Relaxed structures from a DFT study of interstitial Ni in LiNbO3 (R3c)

They can include metastable forms and reference structures, such as a clean host or a free molecule. Learned potentials proposed many of the starting structures, and made any amorphous part.

A periodic cell (Li16Nb16NiO48, charge +2, net moment 2 μB), relaxed in DD-RSH-CAM:
81
Lattice="-5.1376 -8.8986 0 -10.2753 0 0 -5.1376 -2.9662 -9.2559" pbc="T T T"
Nb -17.917 -10.364 -8.588
Nb -12.884 -10.34 -8.587
Nb -15.429 -5.988 -8.584
Nb -10.274 -5.931 -8.445
O -14.472 -10.629 -7.672
O -9.343 -10.579 -7.721
O -17.372 -8.856 -7.668
O -12.242 -8.889 -7.661
O -14.397 -7.224 -7.668
O -6.739 -6.166 -7.665
O -14.764 -4.421 -7.719
O -11.852 -2.755 -7.66
O -6.725 -2.807 -7.716
O -9.259 -7.228 -7.609
O -11.906 -6.176 -7.613
O -9.664 -4.407 -7.607
Li -10.273 -8.865 -6.978
Li -12.818 -4.464 -6.973
Li -7.729 -4.466 -6.973
Li -15.41 -8.901 -6.944
Nb -5.138 -2.959 -6.556
Nb -12.879 -7.423 -6.22
Nb -7.687 -7.439 -6.22
Nb -10.267 -2.933 -6.22
O -16.031 -10.329 -5.352
O -13.87 -8.719 -5.352
O -8.287 -5.875 -5.35
O -11.324 -4.242 -5.35
O -10.86 -10.412 -5.344
O -8.701 -8.698 -5.327
O -16.35 -7.651 -5.342
O -11.224 -7.685 -5.343
O -13.459 -5.921 -5.325
O -6.112 -4.2 -5.338
O -13.864 -3.196 -5.341
O -8.678 -3.185 -5.316
Li -17.966 -10.371 -4.693
Li -12.858 -10.372 -4.692
Li -15.414 -5.946 -4.692
Li -10.275 -5.925 -4.708
Ni -5.139 -2.97 -4.004
Nb -15.411 -8.897 -3.903
Nb -10.307 -8.858 -3.941
Nb -7.718 -4.497 -3.942
Nb -12.793 -4.44 -3.944
O -4.247 -4.559 -3.063
O -6.955 -2.951 -3.055
O -4.213 -1.403 -3.061
O -6.77 -9.156 -3.042
O -11.894 -9.133 -3.041
O -14.814 -7.364 -3.036
O -9.66 -7.392 -3.025
O -11.846 -5.739 -3.027
O -6.706 -5.742 -3.034
O -9.325 -4.679 -3.033
O -12.232 -2.939 -3.036
O -9.246 -1.29 -3.037
Li -12.873 -7.419 -2.361
Li -7.686 -7.449 -2.358
Li -10.259 -2.937 -2.359
Li -5.153 -2.965 -1.789
Nb -10.275 -5.927 -1.622
Nb -5.144 -5.919 -1.602
Nb -7.698 -1.484 -1.602
Nb -2.582 -1.495 -1.604
O -8.331 -8.864 -0.763
O -13.792 -6.153 -0.753
O -8.716 -2.785 -0.763
O -13.445 -8.864 -0.743
O -11.285 -7.219 -0.723
O -6.156 -7.213 -0.742
O -8.665 -6.162 -0.713
O -10.888 -4.42 -0.721
O -5.736 -4.415 -0.667
O -3.594 -2.761 -0.668
O -11.237 -1.725 -0.736
O -6.099 -1.73 -0.66
Li -15.414 -8.899 -0.282
Li -7.685 -4.418 -0.031
Li -2.607 -4.442 -0.033
Li -5.12 -0.032 -0.034

A periodic cell (Li16Nb16NiO48, charge +1, net moment 3 μB), relaxed in DD-RSH-CAM:
81
Lattice="-5.1376 -8.8986 0 -10.2753 0 0 -5.1376 -2.9662 -9.2559" pbc="T T T"
Nb -17.924 -10.383 -8.627
Nb -12.884 -10.338 -8.58
Nb -15.407 -5.981 -8.589
Nb -10.274 -5.927 -8.436
O -9.32 -10.577 -7.784
O -14.479 -10.621 -7.666
O -12.237 -8.887 -7.654
O -17.37 -8.828 -7.656
O -14.387 -7.253 -7.676
O -6.746 -6.164 -7.676
O -14.75 -4.475 -7.716
O -11.842 -2.75 -7.675
O -6.752 -2.805 -7.687
O -9.284 -7.232 -7.602
O -11.913 -6.159 -7.616
O -9.656 -4.41 -7.6
Li -12.821 -4.462 -6.958
Li -7.704 -4.491 -6.95
Li -15.417 -8.908 -6.939
Li -10.26 -8.874 -6.944
Nb -5.13 -2.939 -6.584
Nb -7.658 -7.475 -6.261
Nb -12.887 -7.417 -6.221
Nb -10.273 -2.926 -6.218
O -16.049 -10.319 -5.352
O -8.289 -5.877 -5.36
O -11.343 -4.234 -5.361
O -10.877 -10.347 -5.28
O -13.869 -8.723 -5.344
O -8.697 -8.695 -5.339
O -11.236 -7.652 -5.345
O -16.34 -7.639 -5.335
O -13.486 -5.919 -5.332
O -6.17 -4.21 -5.26
O -13.887 -3.191 -5.328
O -8.702 -3.166 -5.309
Li -17.984 -10.36 -4.692
Li -12.852 -10.382 -4.681
Li -15.416 -5.929 -4.694
Li -10.248 -5.938 -4.708
Nb -10.329 -8.881 -3.965
Nb -7.691 -4.542 -3.991
Ni -5.171 -2.959 -4.006
Nb -15.413 -8.896 -3.896
Nb -12.806 -4.437 -3.944
O -9.338 -4.685 -3.053
O -4.257 -4.569 -3.064
O -4.197 -1.383 -3.054
O -11.904 -9.115 -3.024
O -6.77 -9.144 -3.035
O -14.807 -7.373 -3.027
O -9.668 -7.378 -3.047
O -6.716 -5.757 -3.004
O -11.865 -5.737 -3.038
O -12.241 -2.942 -3.032
O -6.988 -2.935 -3.027
O -9.262 -1.292 -3.032
Li -12.866 -7.431 -2.356
Li -10.241 -2.967 -2.358
Li -7.704 -7.456 -2.343
Li -5.141 -2.98 -1.755
Nb -10.249 -5.925 -1.665
Nb -5.145 -5.922 -1.595
Nb -7.677 -1.514 -1.629
Nb -2.58 -1.49 -1.6
O -13.411 -8.859 -0.76
O -8.335 -8.863 -0.757
O -13.78 -6.136 -0.767
O -8.716 -2.781 -0.76
O -11.275 -7.2 -0.738
O -6.141 -7.219 -0.72
O -8.645 -6.174 -0.723
O -10.874 -4.417 -0.749
O -5.735 -4.416 -0.668
O -3.598 -2.759 -0.671
O -11.24 -1.718 -0.736
O -6.089 -1.739 -0.668
Li -15.371 -8.903 -0.302
Li -12.844 -4.442 -0.037
Li -7.678 -4.419 -0.021
Li -5.124 -0.023 -0.029

A periodic cell (Li16Nb16NiO48, charge +4), relaxed in HSE06:
81
Lattice="-5.1376 -8.8986 0 -10.2753 0 0 -5.1376 -2.9662 -9.2559" pbc="T T T"
Nb -17.896 -10.344 -8.604
Nb -12.934 -10.321 -8.601
Nb -15.442 -6.034 -8.6
Nb -10.285 -5.932 -8.453
O -14.516 -10.623 -7.665
O -9.39 -10.504 -7.676
O -17.361 -8.831 -7.664
O -14.399 -7.257 -7.662
O -14.694 -4.429 -7.676
O -6.781 -2.874 -7.674
O -12.232 -8.931 -7.64
O -9.245 -7.216 -7.601
O -11.919 -6.206 -7.606
O -6.725 -6.121 -7.641
O -9.701 -4.394 -7.599
O -11.913 -2.755 -7.638
Li -10.282 -8.773 -7.021
Li -12.747 -4.522 -7.021
Li -7.829 -4.507 -7.012
Li -15.424 -8.903 -6.897
Nb -5.148 -2.966 -6.756
Nb -7.68 -7.457 -6.213
Nb -12.912 -7.434 -6.212
Nb -10.278 -2.912 -6.212
O -8.257 -5.828 -5.353
O -11.399 -4.235 -5.356
O -16.073 -10.316 -5.344
O -13.882 -8.754 -5.345
O -8.705 -8.701 -5.308
O -11.213 -7.746 -5.348
O -16.335 -7.637 -5.336
O -13.476 -5.932 -5.302
O -8.693 -3.181 -5.3
O -10.903 -10.544 -5.222
O -5.995 -4.165 -5.222
O -13.97 -3.106 -5.222
Li -10.293 -5.934 -4.788
Li -7.712 -10.335 -4.649
Li -15.386 -5.965 -4.645
Li -7.764 -1.505 -4.649
Ni -5.154 -2.972 -4.119
Nb -15.424 -8.901 -3.901
Nb -10.337 -8.839 -3.931
Nb -7.752 -4.529 -3.93
Nb -12.777 -4.439 -3.933
O -4.34 -4.425 -3.132
O -6.812 -2.953 -3.13
O -4.303 -1.541 -3.13
O -6.798 -9.168 -3.033
O -11.917 -9.096 -3.012
O -9.646 -7.395 -3.002
O -14.828 -7.348 -3.029
O -11.874 -5.762 -3.001
O -6.749 -5.77 -3.004
O -9.352 -4.651 -3.005
O -12.206 -2.953 -3.006
O -9.242 -1.3 -3.028
Li -7.693 -7.489 -2.353
Li -12.927 -7.409 -2.355
Li -10.244 -2.912 -2.35
Li -5.155 -2.972 -1.823
Nb -10.29 -5.933 -1.629
Nb -5.195 -5.927 -1.583
Nb -7.694 -1.453 -1.582
Nb -2.57 -1.525 -1.582
O -8.365 -8.879 -0.775
O -13.804 -6.136 -0.766
O -8.705 -2.797 -0.774
O -13.477 -8.855 -0.717
O -11.287 -7.237 -0.701
O -6.167 -7.241 -0.717
O -8.669 -6.152 -0.695
O -10.914 -4.421 -0.7
O -5.772 -4.412 -0.661
O -3.598 -2.79 -0.664
O -11.225 -1.713 -0.714
O -6.09 -1.714 -0.657
Li -15.426 -8.902 -0.58
Li -7.678 -4.387 -0.012
Li -2.657 -4.448 -0.02
Li -5.117 -0.065 -0.018

A periodic cell (Li16Nb16NiO48, charge +3, net moment 1 μB), relaxed in HSE06:
81
Lattice="-5.1376 -8.8986 0 -10.2753 0 0 -5.1376 -2.9662 -9.2559" pbc="T T T"
Nb -17.855 -10.351 -8.623
Nb -12.906 -10.323 -8.602
Nb -15.412 -5.974 -8.574
Nb -10.279 -5.939 -8.457
O -14.495 -10.624 -7.677
O -9.361 -10.523 -7.728
O -12.234 -8.904 -7.652
O -17.336 -8.841 -7.668
O -14.395 -7.242 -7.662
O -6.729 -6.137 -7.664
O -14.73 -4.401 -7.671
O -6.762 -2.862 -7.695
O -9.25 -7.231 -7.604
O -11.918 -6.181 -7.618
O -9.674 -4.401 -7.61
O -11.887 -2.767 -7.642
Li -10.277 -8.805 -6.975
Li -12.797 -4.488 -6.958
Li -7.784 -4.486 -7.019
Li -15.403 -8.906 -6.917
Nb -5.154 -2.863 -6.675
Nb -7.668 -7.456 -6.225
Nb -12.896 -7.415 -6.216
Nb -10.271 -2.938 -6.21
O -10.921 -10.384 -5.39
O -16.052 -10.321 -5.359
O -8.244 -5.834 -5.366
O -11.369 -4.238 -5.353
O -13.869 -8.733 -5.347
O -8.691 -8.701 -5.322
O -11.213 -7.671 -5.343
O -16.328 -7.637 -5.336
O -13.483 -5.905 -5.319
O -8.669 -3.182 -5.312
O -6.01 -4.166 -5.217
O -13.958 -3.119 -5.227
Li -17.979 -10.364 -4.671
Li -12.871 -10.383 -4.711
Li -10.28 -5.907 -4.733
Li -15.387 -5.95 -4.641
Ni -5.167 -2.965 -4.092
Nb -10.336 -8.845 -3.956
Nb -15.417 -8.917 -3.901
Nb -12.804 -4.454 -3.906
Nb -7.716 -4.528 -3.949
O -6.802 -9.172 -3.054
O -6.822 -2.946 -3.12
O -4.307 -1.511 -3.116
O -11.926 -9.099 -3.04
O -14.812 -7.382 -3.02
O -9.641 -7.405 -3.02
O -11.844 -5.768 -3.012
O -6.728 -5.769 -3.009
O -9.338 -4.663 -3.031
O -4.254 -4.584 -3.038
O -12.208 -2.952 -3.009
O -9.242 -1.326 -3.044
Li -12.888 -7.415 -2.365
Li -7.69 -7.482 -2.347
Li -10.243 -2.932 -2.346
Li -5.132 -2.984 -1.837
Nb -10.266 -5.908 -1.638
Nb -5.147 -5.931 -1.582
Nb -7.686 -1.464 -1.601
Nb -2.56 -1.515 -1.593
O -8.359 -8.875 -0.778
O -8.7 -2.794 -0.774
O -13.456 -8.862 -0.73
O -11.266 -7.248 -0.72
O -6.154 -7.249 -0.724
O -8.648 -6.151 -0.712
O -13.771 -6.146 -0.749
O -10.886 -4.417 -0.712
O -5.757 -4.422 -0.66
O -3.577 -2.786 -0.664
O -11.215 -1.702 -0.721
O -6.082 -1.714 -0.665
Li -15.399 -8.894 -0.407
Li -7.678 -4.412 -0.02
Li -2.609 -4.44 -0.012
Li -5.097 -0.058 -0.024

A periodic cell (Li16Nb16NiO48, charge +1, net moment 3 μB), relaxed in HSE06:
81
Lattice="-5.1376 -8.8986 0 -10.2753 0 0 -5.1376 -2.9662 -9.2559" pbc="T T T"
Nb -17.921 -10.382 -8.62
Nb -12.881 -10.338 -8.583
Nb -15.411 -5.985 -8.589
Nb -10.273 -5.927 -8.439
O -9.341 -10.558 -7.774
O -14.488 -10.603 -7.67
O -12.213 -8.885 -7.657
O -17.347 -8.832 -7.662
O -14.392 -7.274 -7.678
O -6.76 -6.144 -7.674
O -14.741 -4.472 -7.699
O -11.849 -2.774 -7.667
O -6.755 -2.831 -7.697
O -9.284 -7.251 -7.612
O -11.927 -6.15 -7.624
O -9.639 -4.401 -7.608
Li -12.824 -4.465 -6.954
Li -15.415 -8.905 -6.938
Li -10.261 -8.872 -6.938
Li -7.712 -4.489 -6.948
Nb -5.129 -2.938 -6.587
Nb -7.661 -7.465 -6.256
Nb -12.886 -7.417 -6.222
Nb -10.276 -2.928 -6.219
O -16.067 -10.315 -5.355
O -11.221 -7.639 -5.351
O -8.311 -5.876 -5.366
O -11.336 -4.256 -5.362
O -10.905 -10.352 -5.297
O -13.861 -8.743 -5.348
O -8.69 -8.712 -5.34
O -16.325 -7.623 -5.337
O -13.502 -5.912 -5.335
O -6.154 -4.222 -5.284
O -13.867 -3.167 -5.338
O -8.686 -3.154 -5.313
Li -17.983 -10.36 -4.679
Li -12.854 -10.385 -4.672
Li -15.414 -5.926 -4.689
Li -10.25 -5.94 -4.689
Nb -10.328 -8.886 -3.965
Nb -7.692 -4.537 -3.987
Ni -5.167 -2.956 -4.025
Nb -15.413 -8.895 -3.897
Nb -12.805 -4.437 -3.945
O -9.347 -4.667 -3.056
O -4.273 -4.557 -3.067
O -4.197 -1.406 -3.055
O -11.919 -9.095 -3.026
O -6.785 -9.13 -3.037
O -14.787 -7.365 -3.028
O -9.649 -7.383 -3.049
O -11.873 -5.755 -3.039
O -6.718 -5.776 -3.007
O -12.217 -2.936 -3.034
O -6.97 -2.931 -3.034
O -9.27 -1.309 -3.033
Li -7.709 -7.453 -2.339
Li -12.863 -7.429 -2.335
Li -10.242 -2.972 -2.343
Li -5.139 -2.979 -1.783
Nb -10.25 -5.925 -1.662
Nb -5.145 -5.923 -1.596
Nb -7.678 -1.507 -1.623
Nb -2.579 -1.49 -1.599
O -13.443 -8.862 -0.756
O -8.356 -8.858 -0.757
O -13.769 -6.119 -0.767
O -8.708 -2.799 -0.756
O -11.266 -7.218 -0.736
O -6.135 -7.242 -0.724
O -8.631 -6.156 -0.722
O -10.901 -4.42 -0.749
O -5.757 -4.413 -0.669
O -3.585 -2.781 -0.672
O -11.224 -1.704 -0.736
O -6.074 -1.72 -0.665
Li -15.375 -8.904 -0.277
Li -12.84 -4.443 -0.026
Li -7.683 -4.422 -0.014
Li -5.129 -0.016 -0.022

A periodic cell (Li16Nb16NiO48, charge +4), relaxed in DD-RSH-CAM:
81
Lattice="-5.1376 -8.8986 0 -10.2753 0 0 -5.1376 -2.9662 -9.2559" pbc="T T T"
Nb -17.902 -10.342 -8.602
Nb -12.933 -10.324 -8.6
Nb -15.443 -6.035 -8.602
Nb -10.283 -5.934 -8.45
O -14.503 -10.642 -7.662
O -9.383 -10.523 -7.671
O -17.383 -8.834 -7.66
O -14.39 -7.234 -7.659
O -14.715 -4.425 -7.675
O -6.768 -2.859 -7.671
O -12.254 -8.938 -7.639
O -9.241 -7.195 -7.591
O -11.902 -6.221 -7.598
O -6.707 -6.135 -7.638
O -9.722 -4.401 -7.589
O -11.908 -2.732 -7.636
Li -10.288 -8.776 -7.038
Li -12.747 -4.516 -7.037
Li -7.824 -4.511 -7.025
Li -15.423 -8.905 -6.926
Nb -5.148 -2.967 -6.751
Nb -7.684 -7.461 -6.211
Nb -12.913 -7.431 -6.209
Nb -10.273 -2.914 -6.206
O -16.05 -10.324 -5.338
O -13.887 -8.73 -5.339
O -8.711 -8.681 -5.3
O -11.227 -7.767 -5.342
O -16.352 -7.653 -5.33
O -13.455 -5.933 -5.298
O -8.23 -5.829 -5.346
O -11.409 -4.212 -5.348
O -8.703 -3.197 -5.294
O -5.976 -4.14 -5.203
O -3.724 -3.101 -5.205
O -5.754 -1.672 -5.202
Li -10.292 -5.935 -4.805
Li -7.71 -10.338 -4.665
Li -15.392 -5.965 -4.662
Li -7.762 -1.501 -4.663
Ni -5.152 -2.971 -4.119
Nb -15.425 -8.902 -3.9
Nb -10.344 -8.851 -3.934
Nb -7.739 -4.527 -3.932
Nb -12.785 -4.427 -3.932
O -4.344 -4.398 -3.143
O -6.784 -2.962 -3.14
O -4.322 -1.556 -3.14
O -6.786 -9.183 -3.033
O -11.908 -9.106 -3.007
O -14.848 -7.351 -3.028
O -9.674 -7.41 -2.993
O -6.741 -5.756 -3
O -11.875 -5.732 -2.992
O -9.323 -4.665 -2.995
O -12.22 -2.954 -3.002
O -9.235 -1.281 -3.027
Li -7.704 -7.492 -2.371
Li -12.927 -7.399 -2.372
Li -10.238 -2.917 -2.367
Li -5.16 -2.972 -1.824
Nb -10.29 -5.934 -1.632
Nb -5.199 -5.93 -1.582
Nb -2.567 -1.529 -1.585
Nb -7.694 -1.449 -1.585
O -8.346 -8.886 -0.774
O -13.819 -6.149 -0.765
O -8.708 -2.777 -0.772
O -13.46 -8.857 -0.714
O -11.295 -7.214 -0.693
O -6.173 -7.226 -0.715
O -8.685 -6.172 -0.689
O -10.891 -4.426 -0.694
O -5.754 -4.418 -0.656
O -3.602 -2.772 -0.659
O -11.235 -1.727 -0.714
O -6.103 -1.727 -0.65
Li -15.426 -8.906 -0.558
Li -2.649 -4.451 -0.041
Li -7.684 -4.394 -0.029
Li -5.12 -0.056 -0.037

A periodic cell (Li16Nb16NiO48, charge +3, net moment 1 μB), relaxed in DD-RSH-CAM:
81
Lattice="-5.1376 -8.8986 0 -10.2753 0 0 -5.1376 -2.9662 -9.2559" pbc="T T T"
Li -12.817 -7.364 -9.254
Nb -12.88 -10.351 -8.576
Nb -17.824 -10.331 -8.645
Nb -15.413 -5.961 -8.566
Nb -10.294 -5.932 -8.453
O -14.464 -10.644 -7.659
O -9.336 -10.478 -7.743
O -12.246 -8.893 -7.662
O -17.353 -8.834 -7.675
O -14.393 -7.217 -7.661
O -6.728 -6.139 -7.656
O -14.759 -4.395 -7.694
O -6.719 -2.82 -7.676
O -11.875 -2.735 -7.652
O -9.242 -7.192 -7.605
O -11.911 -6.183 -7.612
O -9.693 -4.39 -7.628
Li -7.808 -4.466 -7.076
Li -15.395 -8.901 -6.888
Li -10.279 -8.741 -6.944
Li -12.813 -4.479 -6.95
Nb -5.039 -2.805 -6.68
Nb -12.892 -7.438 -6.222
Nb -7.663 -7.436 -6.224
Nb -10.266 -2.939 -6.213
O -16.033 -10.329 -5.353
O -13.873 -8.737 -5.353
O -11.219 -7.714 -5.359
O -8.224 -5.838 -5.35
O -11.351 -4.243 -5.353
O -13.907 -3.194 -5.355
O -10.881 -10.474 -5.348
O -8.707 -8.681 -5.343
O -16.336 -7.656 -5.345
O -13.451 -5.939 -5.313
O -6.048 -4.281 -5.267
O -8.682 -3.208 -5.312
Li -17.971 -10.353 -4.664
Li -12.863 -10.403 -4.709
Li -10.332 -5.958 -4.725
Li -15.341 -6.01 -4.61
Ni -5.123 -2.976 -4.037
Nb -15.418 -8.913 -3.903
Nb -10.307 -8.848 -3.937
Nb -12.787 -4.462 -3.938
Nb -7.78 -4.529 -3.887
O -4.274 -4.574 -3.092
O -6.925 -2.984 -3.11
O -4.218 -1.422 -3.093
O -6.773 -9.164 -3.041
O -11.893 -9.144 -3.043
O -14.83 -7.37 -3.035
O -9.665 -7.392 -3.032
O -6.759 -5.751 -2.982
O -11.852 -5.749 -3.019
O -9.384 -4.669 -2.997
O -12.252 -2.948 -3.04
O -9.249 -1.294 -3.024
Li -12.9 -7.421 -2.386
Li -7.692 -7.476 -2.325
Li -10.27 -2.904 -2.305
Li -5.152 -2.966 -1.791
Nb -10.263 -5.896 -1.611
Nb -5.15 -5.92 -1.591
Nb -7.698 -1.466 -1.601
Nb -2.583 -1.51 -1.607
O -8.319 -8.873 -0.76
O -13.784 -6.149 -0.769
O -8.716 -2.779 -0.763
O -13.449 -8.863 -0.737
O -11.277 -7.243 -0.73
O -6.15 -7.221 -0.725
O -8.674 -6.178 -0.705
O -10.889 -4.426 -0.694
O -5.733 -4.414 -0.659
O -3.6 -2.76 -0.674
O -11.233 -1.742 -0.748
O -6.098 -1.736 -0.677
Li -15.425 -8.906 -0.476
Li -2.623 -4.406 -0.01
Li -5.077 -0.081 -0.018

A periodic cell (Li16Nb16NiO48, charge +1, net moment 3 μB), relaxed in DD-RSH-CAM:
81
Lattice="-5.1376 -8.8986 0 -10.2753 0 0 -5.1376 -2.9662 -9.2559" pbc="T T T"
Nb -17.941 -10.351 -8.581
Nb -12.892 -10.349 -8.599
Nb -15.428 -5.984 -8.583
Nb -10.276 -5.934 -8.439
O -9.317 -10.529 -7.76
O -6.763 -2.809 -7.795
O -14.503 -10.62 -7.678
O -12.256 -8.885 -7.667
O -17.351 -8.831 -7.674
O -14.403 -7.228 -7.667
O -6.741 -6.155 -7.664
O -14.75 -4.421 -7.731
O -11.853 -2.754 -7.666
O -9.263 -7.229 -7.608
O -11.91 -6.171 -7.613
O -9.658 -4.411 -7.614
Li -7.721 -4.454 -6.959
Li -12.832 -4.431 -6.957
Li -15.414 -8.904 -6.947
Li -10.286 -8.913 -6.937
Nb -5.165 -2.977 -6.578
Nb -12.873 -7.431 -6.223
Nb -7.687 -7.446 -6.223
Nb -10.261 -2.926 -6.232
O -10.848 -10.428 -5.351
O -13.869 -8.73 -5.353
O -11.218 -7.7 -5.351
O -11.304 -4.248 -5.355
O -16.037 -10.332 -5.349
O -8.695 -8.716 -5.335
O -16.348 -7.646 -5.339
O -13.458 -5.945 -5.324
O -8.299 -5.897 -5.35
O -6.14 -4.259 -5.262
O -13.811 -3.234 -5.264
O -8.672 -3.176 -5.333
Li -17.969 -10.393 -4.685
Li -12.858 -10.374 -4.686
Li -15.412 -5.95 -4.691
Li -10.287 -5.937 -4.677
Nb -7.689 -4.508 -3.955
Nb -12.793 -4.404 -3.969
Ni -5.126 -3.007 -4
Nb -15.414 -8.898 -3.904
Nb -10.301 -8.872 -3.947
O -11.894 -9.137 -3.051
O -11.826 -5.741 -3.055
O -9.325 -4.681 -3.053
O -4.213 -1.414 -3.06
O -6.775 -9.154 -3.047
O -14.809 -7.377 -3.033
O -9.65 -7.407 -3.043
O -6.715 -5.756 -3.012
O -4.236 -4.59 -3.042
O -12.219 -2.938 -3.008
O -6.957 -2.948 -3.044
O -9.251 -1.296 -3.04
Li -12.856 -7.397 -2.354
Li -7.696 -7.433 -2.331
Li -10.248 -2.952 -2.341
Li -5.173 -2.919 -1.767
Nb -10.288 -5.913 -1.654
Nb -5.132 -5.908 -1.604
Nb -7.706 -1.48 -1.605
Nb -2.576 -1.486 -1.6
O -13.44 -8.858 -0.752
O -8.354 -8.853 -0.789
O -11.28 -7.207 -0.755
O -6.158 -7.194 -0.751
O -13.776 -6.139 -0.764
O -8.721 -2.782 -0.765
O -8.67 -6.154 -0.742
O -10.888 -4.397 -0.729
O -5.73 -4.401 -0.667
O -3.595 -2.752 -0.668
O -11.241 -1.71 -0.727
O -6.108 -1.721 -0.659
Li -15.412 -8.869 -0.206
Li -10.283 -8.906 -0.028
Li -7.691 -4.442 -0.028
Li -2.586 -4.429 -0.037

A periodic cell (Li16Nb16NiO48), relaxed in DD-RSH-CAM:
81
Lattice="-5.1376 -8.8986 0 -10.2753 0 0 -5.1376 -2.9662 -9.2559" pbc="T T T"
Li -10.309 -11.838 -9.178
Nb -15.445 -5.94 -8.607
Nb -17.987 -10.386 -8.509
Nb -12.862 -10.419 -8.526
Nb -10.273 -5.915 -8.505
O -12.261 -8.838 -7.672
O -11.778 -2.802 -7.699
O -14.483 -10.602 -7.646
O -9.319 -10.649 -7.625
O -17.384 -8.893 -7.613
O -14.475 -7.184 -7.579
O -9.255 -7.227 -7.632
O -11.89 -6.16 -7.65
O -6.736 -6.169 -7.599
O -14.833 -4.475 -7.577
O -9.634 -4.418 -7.642
O -6.695 -2.732 -7.621
Li -10.28 -8.953 -6.962
Li -12.811 -4.468 -6.997
Li -7.671 -4.404 -6.974
Li -15.445 -8.913 -6.926
Nb -12.813 -7.461 -6.25
Nb -7.769 -7.418 -6.192
Nb -10.327 -2.944 -6.232
Nb -5.005 -3.011 -6.126
Li -15.35 -6.112 -5.937
O -6.267 -4.347 -5.459
O -13.461 -3.048 -5.533
O -16.376 -7.647 -5.356
O -13.393 -5.885 -5.432
O -10.841 -10.431 -5.278
O -16.009 -10.336 -5.337
O -13.86 -8.676 -5.308
O -8.722 -8.733 -5.309
O -11.213 -7.707 -5.341
O -8.39 -5.939 -5.269
O -11.229 -4.273 -5.33
O -8.662 -3.179 -5.333
Li -17.896 -10.335 -4.644
Li -10.401 -5.945 -4.588
Li -7.722 -1.485 -4.619
Ni -5.232 -4.63 -4.033
Nb -12.927 -4.356 -4.032
Nb -10.291 -8.9 -3.878
Nb -15.415 -8.826 -3.875
Nb -7.86 -4.382 -3.945
O -11.83 -5.69 -3.067
O -12.288 -2.862 -3.06
O -11.92 -9.131 -3.014
O -6.779 -9.089 -3.031
O -9.692 -7.376 -3.023
O -6.636 -5.582 -3.016
O -9.389 -4.638 -2.999
O -7.17 -2.902 -3.043
O -9.305 -1.266 -3.004
O -4.167 -1.273 -2.954
O -14.795 -7.39 -2.923
O -4.042 -4.693 -2.718
Li -12.845 -7.331 -2.352
Li -10.361 -2.929 -2.399
Li -7.759 -7.389 -2.283
Li -5.171 -2.851 -2.13
Nb -10.373 -5.924 -1.619
Nb -7.749 -1.471 -1.588
Nb -2.589 -1.482 -1.608
Nb -5.151 -5.943 -1.508
O -13.493 -8.901 -0.665
O -8.33 -8.859 -0.698
O -11.352 -7.231 -0.738
O -6.192 -7.244 -0.688
O -8.73 -6.158 -0.744
O -10.96 -4.406 -0.686
O -8.739 -2.796 -0.701
O -3.589 -2.75 -0.689
O -11.235 -1.7 -0.702
O -6.113 -1.737 -0.709
O -13.827 -6.194 -0.6
O -5.766 -4.424 -0.642
Li -7.711 -4.483 -0.052
Li -10.312 -8.884 -0.008
Li -2.616 -4.469 -0.01
